Relaxed structures: Pb2ZrNbO6

A uniaxial stress strained Pb2ZrNbO6 along [001]. Positive strain is tensile. The atoms and the rest of the lattice relaxed, so that the only stress is the imposed one.

Pb2ZrNbO6 (P4/mmm), unstable to distortion according to a learned potential, relaxed in PBEsol (GPAW):
{"group": "P4/mmm", "cell": {"a": 4.086, "c": 8.165}, "sites": [["Nb", "1c", 0.5, 0.5, 0], ["O", "2e", 0, 0.5, 0.5], ["O", "2f", 0, 0.5, 0], ["O", "2h", 0.5, 0.5, 0.2432], ["Pb", "2g", 0, 0, 0.2502], ["Zr", "1d", 0.5, 0.5, 0.5]]}

Pb2ZrNbO6 (P4/mmm), unstable to distortion according to a learned potential, relaxed in PBE (VASP):
{"group": "P4/mmm", "cell": {"a": 4.142, "c": 8.29}, "sites": [["Nb", "1c", 0.5, 0.5, 0], ["O", "2e", 0, 0.5, 0.5], ["O", "2f", 0, 0.5, 0], ["O", "2h", 0.5, 0.5, 0.2451], ["Pb", "2g", 0, 0, 0.2509], ["Zr", "1d", 0.5, 0.5, 0.5]]}

Pb2ZrNbO6 (P4/mmm), unstable to distortion according to a learned potential, relaxed in TPSS (VASP):
{"group": "P4/mmm", "cell": {"a": 4.127, "c": 8.259}, "sites": [["Nb", "1c", 0.5, 0.5, 0], ["O", "2e", 0, 0.5, 0.5], ["O", "2f", 0, 0.5, 0], ["O", "2h", 0.5, 0.5, 0.2456], ["Pb", "2g", 0, 0, 0.2511], ["Zr", "1d", 0.5, 0.5, 0.5]]}

Pb2ZrNbO6 (P4/mmm), +1% uniaxial strain along [001], relaxed in PBEsol (GPAW):
{"group": "P4/mmm", "cell": {"a": 4.076, "c": 8.246}, "sites": [["Nb", "1c", 0.5, 0.5, 0], ["O", "2e", 0, 0.5, 0.5], ["O", "2f", 0, 0.5, 0], ["O", "2h", 0.5, 0.5, 0.243], ["Pb", "2g", 0, 0, 0.25], ["Zr", "1d", 0.5, 0.5, 0.5]]}

Pb2ZrNbO6 (P4/mmm), +1% uniaxial strain along [001], relaxed in PBE (VASP):
{"group": "P4/mmm", "cell": {"a": 4.132, "c": 8.373}, "sites": [["Nb", "1c", 0.5, 0.5, 0], ["O", "2e", 0, 0.5, 0.5], ["O", "2f", 0, 0.5, 0], ["O", "2h", 0.5, 0.5, 0.2449], ["Pb", "2g", 0, 0, 0.2507], ["Zr", "1d", 0.5, 0.5, 0.5]]}

Pb2ZrNbO6 (P4/mmm), +1% uniaxial strain along [001], relaxed in TPSS (VASP):
{"group": "P4/mmm", "cell": {"a": 4.117, "c": 8.341}, "sites": [["Nb", "1c", 0.5, 0.5, 0], ["O", "2e", 0, 0.5, 0.5], ["O", "2f", 0, 0.5, 0], ["O", "2h", 0.5, 0.5, 0.2455], ["Pb", "2g", 0, 0, 0.251], ["Zr", "1d", 0.5, 0.5, 0.5]]}

Pb2ZrNbO6 (P4/mmm), +2% uniaxial strain along [001], relaxed in PBEsol (GPAW):
{"group": "P4/mmm", "cell": {"a": 4.067, "c": 8.328}, "sites": [["Nb", "1c", 0.5, 0.5, 0], ["O", "2e", 0, 0.5, 0.5], ["O", "2f", 0, 0.5, 0], ["O", "2h", 0.5, 0.5, 0.2428], ["Pb", "2g", 0, 0, 0.2499], ["Zr", "1d", 0.5, 0.5, 0.5]]}

Pb2ZrNbO6 (P4/mmm), +2% uniaxial strain along [001], relaxed in PBE (VASP):
{"group": "P4/mmm", "cell": {"a": 4.122, "c": 8.456}, "sites": [["Nb", "1c", 0.5, 0.5, 0], ["O", "2e", 0, 0.5, 0.5], ["O", "2f", 0, 0.5, 0], ["O", "2h", 0.5, 0.5, 0.2448], ["Pb", "2g", 0, 0, 0.2506], ["Zr", "1d", 0.5, 0.5, 0.5]]}

Pb2ZrNbO6 (P4/mmm), +2% uniaxial strain along [001], relaxed in TPSS (VASP):
{"group": "P4/mmm", "cell": {"a": 4.108, "c": 8.424}, "sites": [["Nb", "1c", 0.5, 0.5, 0], ["O", "2e", 0, 0.5, 0.5], ["O", "2f", 0, 0.5, 0], ["O", "2h", 0.5, 0.5, 0.2454], ["Pb", "2g", 0, 0, 0.2509], ["Zr", "1d", 0.5, 0.5, 0.5]]}

Pb2ZrNbO6 (P4/mmm), +3% uniaxial strain along [001], relaxed in PBEsol (GPAW):
{"group": "P4/mmm", "cell": {"a": 4.058, "c": 8.41}, "sites": [["Nb", "1c", 0.5, 0.5, 0], ["O", "2e", 0, 0.5, 0.5], ["O", "2f", 0, 0.5, 0], ["O", "2h", 0.5, 0.5, 0.2427], ["Pb", "2g", 0, 0, 0.2499], ["Zr", "1d", 0.5, 0.5, 0.5]]}

Pb2ZrNbO6 (P4/mmm), +3% uniaxial strain along [001], relaxed in PBE (VASP):
{"group": "P4/mmm", "cell": {"a": 4.113, "c": 8.539}, "sites": [["Nb", "1c", 0.5, 0.5, 0], ["O", "2e", 0, 0.5, 0.5], ["O", "2f", 0, 0.5, 0], ["O", "2h", 0.5, 0.5, 0.2446], ["Pb", "2g", 0, 0, 0.2507], ["Zr", "1d", 0.5, 0.5, 0.5]]}

Pb2ZrNbO6 (P4/mmm), +3% uniaxial strain along [001], relaxed in TPSS (VASP):
{"group": "P4/mmm", "cell": {"a": 4.1, "c": 8.507}, "sites": [["Nb", "1c", 0.5, 0.5, 0], ["O", "2e", 0, 0.5, 0.5], ["O", "2f", 0, 0.5, 0], ["O", "2h", 0.5, 0.5, 0.2453], ["Pb", "2g", 0, 0, 0.251], ["Zr", "1d", 0.5, 0.5, 0.5]]}

Pb2ZrNbO6 (P4/mmm), +3% uniaxial strain along [001], other dimensions held, relaxed in PBEsol (GPAW):
{"group": "P4/mmm", "cell": {"a": 4.086, "c": 8.41}, "sites": [["Nb", "1c", 0.5, 0.5, 0], ["O", "2e", 0, 0.5, 0.5], ["O", "2f", 0, 0.5, 0], ["O", "2h", 0.5, 0.5, 0.2424], ["Pb", "2g", 0, 0, 0.2497], ["Zr", "1d", 0.5, 0.5, 0.5]]}

Pb2ZrNbO6 (P4/mmm), +3% uniaxial strain along [001], other dimensions held, relaxed in PBE (VASP):
{"group": "P4/mmm", "cell": {"a": 4.142, "c": 8.539}, "sites": [["Nb", "1c", 0.5, 0.5, 0], ["O", "2e", 0, 0.5, 0.5], ["O", "2f", 0, 0.5, 0], ["O", "2h", 0.5, 0.5, 0.2444], ["Pb", "2g", 0, 0, 0.2503], ["Zr", "1d", 0.5, 0.5, 0.5]]}

Pb2ZrNbO6 (P4/mmm), +3% uniaxial strain along [001], other dimensions held, relaxed in TPSS (VASP):
{"group": "P4/mmm", "cell": {"a": 4.127, "c": 8.507}, "sites": [["Nb", "1c", 0.5, 0.5, 0], ["O", "2e", 0, 0.5, 0.5], ["O", "2f", 0, 0.5, 0], ["O", "2h", 0.5, 0.5, 0.2451], ["Pb", "2g", 0, 0, 0.2506], ["Zr", "1d", 0.5, 0.5, 0.5]]}
